Relaxed structures: TiNbAu

In TiNbAu, every Nb atom was replaced by Hf or W. Each began in the structure of TiNbAu, and the atoms and the lattice relaxed within its symmetry.

TiNbAu (P-3m1), relaxed in PBEsol (our DFT code):
{"group": "P-3m1", "cell": {"a": 4.464, "c": 5.745}, "sites": [["Au", "2d", "1/3", "2/3", 0.603], ["Nb", "2d", "1/3", "2/3", 0.0917], ["Ti", "2c", 0, 0, 0.2447]]}

TiNbAu (P-3m1), relaxed in vdW-DF-cx (VASP):
{"group": "P-3m1", "cell": {"a": 4.478, "c": 5.76}, "sites": [["Au", "2d", "1/3", "2/3", 0.6025], ["Nb", "2d", "1/3", "2/3", 0.0922], ["Ti", "2c", 0, 0, 0.2452]]}

TiNbAu (P-3m1), relaxed in OFR2 (VASP):
{"group": "P-3m1", "cell": {"a": 4.469, "c": 5.772}, "sites": [["Au", "2d", "1/3", "2/3", 0.6034], ["Nb", "2d", "1/3", "2/3", 0.091], ["Ti", "2c", 0, 0, 0.2448]]}

TiNbAu (P-3m1), relaxed in r2SCAN+rVV10 (VASP):
{"group": "P-3m1", "cell": {"a": 4.489, "c": 5.813}, "sites": [["Au", "2d", "1/3", "2/3", 0.6027], ["Nb", "2d", "1/3", "2/3", 0.0914], ["Ti", "2c", 0, 0, 0.2458]]}

TiNbAu (P-3m1), relaxed in HSE06 (our DFT code):
{"group": "P-3m1", "cell": {"a": 4.473, "c": 5.827}, "sites": [["Au", "2d", "1/3", "2/3", 0.604], ["Nb", "2d", "1/3", "2/3", 0.0898], ["Ti", "2c", 0, 0, 0.2432]]}

TiNbAu (P-3m1), relaxed in LDA (SIESTA):
{"group": "P-3m1", "cell": {"a": 4.438, "c": 5.695}, "sites": [["Au", "2d", "1/3", "2/3", 0.6021], ["Nb", "2d", "1/3", "2/3", 0.0928], ["Ti", "2c", 0, 0, 0.2448]]}

TiHfAu (P-3m1), relaxed in PBEsol (our DFT code):
{"group": "P-3m1", "cell": {"a": 4.641, "c": 5.672}, "sites": [["Au", "2d", "1/3", "2/3", 0.5969], ["Hf", "2d", "1/3", "2/3", 0.0927], ["Ti", "2c", 0, 0, 0.2455]]}

TiHfAu (P-3m1), relaxed in vdW-DF-cx (VASP):
{"group": "P-3m1", "cell": {"a": 4.652, "c": 5.664}, "sites": [["Au", "2d", "1/3", "2/3", 0.5972], ["Hf", "2d", "1/3", "2/3", 0.0927], ["Ti", "2c", 0, 0, 0.2451]]}

TiHfAu (P-3m1), relaxed in r2SCAN+rVV10 (VASP):
{"group": "P-3m1", "cell": {"a": 4.687, "c": 5.653}, "sites": [["Au", "2d", "1/3", "2/3", 0.597], ["Hf", "2d", "1/3", "2/3", 0.0898], ["Ti", "2c", 0, 0, 0.2442]]}

TiHfAu (P-3m1), relaxed in HSE06 (our DFT code):
{"group": "P-3m1", "cell": {"a": 4.732, "c": 5.656}, "sites": [["Au", "2d", "1/3", "2/3", 0.5939], ["Hf", "2d", "1/3", "2/3", 0.0839], ["Ti", "2c", 0, 0, 0.2425]]}

TiHfAu (P-3m1), relaxed in LDA (SIESTA):
{"group": "P-3m1", "cell": {"a": 4.58, "c": 5.643}, "sites": [["Au", "2d", "1/3", "2/3", 0.5979], ["Hf", "2d", "1/3", "2/3", 0.0951], ["Ti", "2c", 0, 0, 0.2469]]}

TiWAu (P-3m1), relaxed in PBEsol (our DFT code):
{"group": "P-3m1", "cell": {"a": 4.409, "c": 5.684}, "sites": [["Au", "2d", "1/3", "2/3", 0.598], ["Ti", "2c", 0, 0, 0.2394], ["W", "2d", "1/3", "2/3", 0.0802]]}

TiWAu (P-3m1), relaxed in vdW-DF-cx (VASP):
{"group": "P-3m1", "cell": {"a": 4.411, "c": 5.693}, "sites": [["Au", "2d", "1/3", "2/3", 0.5977], ["Ti", "2c", 0, 0, 0.2395], ["W", "2d", "1/3", "2/3", 0.0797]]}

TiWAu (P-3m1), relaxed in OFR2 (VASP):
{"group": "P-3m1", "cell": {"a": 4.412, "c": 5.714}, "sites": [["Au", "2d", "1/3", "2/3", 0.5975], ["Ti", "2c", 0, 0, 0.2396], ["W", "2d", "1/3", "2/3", 0.0791]]}

TiWAu (P-3m1), relaxed in r2SCAN+rVV10 (VASP):
{"group": "P-3m1", "cell": {"a": 4.413, "c": 5.73}, "sites": [["Au", "2d", "1/3", "2/3", 0.5983], ["Ti", "2c", 0, 0, 0.2393], ["W", "2d", "1/3", "2/3", 0.0785]]}

TiWAu (P-3m1), relaxed in HSE06 (our DFT code):
{"group": "P-3m1", "cell": {"a": 4.41, "c": 5.779}, "sites": [["Au", "2d", "1/3", "2/3", 0.601], ["Ti", "2c", 0, 0, 0.2364], ["W", "2d", "1/3", "2/3", 0.0781]]}

TiWAu (P-3m1), relaxed in LDA (SIESTA):
{"group": "P-3m1", "cell": {"a": 4.383, "c": 5.653}, "sites": [["Au", "2d", "1/3", "2/3", 0.5968], ["Ti", "2c", 0, 0, 0.2405], ["W", "2d", "1/3", "2/3", 0.0807]]}

TiHfAu (P-3m1), held on the lattice of TiNbAu, relaxed in r2SCAN (our DFT code):
{"group": "P-3m1", "cell": {"a": 4.49, "c": 5.817}, "sites": [["Au", "2d", "1/3", "2/3", 0.5989], ["Hf", "2d", "1/3", "2/3", 0.096], ["Ti", "2c", 0, 0, 0.249]]}

TiHfAu (P-3m1), held on the lattice of TiNbAu, relaxed in PBEsol (our DFT code):
{"group": "P-3m1", "cell": {"a": 4.464, "c": 5.745}, "sites": [["Au", "2d", "1/3", "2/3", 0.5978], ["Hf", "2d", "1/3", "2/3", 0.0967], ["Ti", "2c", 0, 0, 0.2504]]}

TiHfAu (P-3m1), held on the lattice of TiNbAu, relaxed in vdW-DF-cx (VASP):
{"group": "P-3m1", "cell": {"a": 4.479, "c": 5.76}, "sites": [["Au", "2d", "1/3", "2/3", 0.5984], ["Hf", "2d", "1/3", "2/3", 0.097], ["Ti", "2c", 0, 0, 0.2499]]}

TiHfAu (P-3m1), held on the lattice of TiNbAu, relaxed in r2SCAN+rVV10 (VASP):
{"group": "P-3m1", "cell": {"a": 4.489, "c": 5.813}, "sites": [["Au", "2d", "1/3", "2/3", 0.5993], ["Hf", "2d", "1/3", "2/3", 0.0957], ["Ti", "2c", 0, 0, 0.2486]]}

TiHfAu (P-3m1), held on the lattice of TiNbAu, relaxed in HSE06 (our DFT code):
{"group": "P-3m1", "cell": {"a": 4.473, "c": 5.827}, "sites": [["Au", "2d", "1/3", "2/3", 0.5982], ["Hf", "2d", "1/3", "2/3", 0.0913], ["Ti", "2c", 0, 0, 0.2473]]}

TiHfAu (P-3m1), held on the lattice of TiNbAu, relaxed in LDA (SIESTA):
{"group": "P-3m1", "cell": {"a": 4.438, "c": 5.695}, "sites": [["Au", "2d", "1/3", "2/3", 0.5985], ["Hf", "2d", "1/3", "2/3", 0.0969], ["Ti", "2c", 0, 0, 0.2502]]}
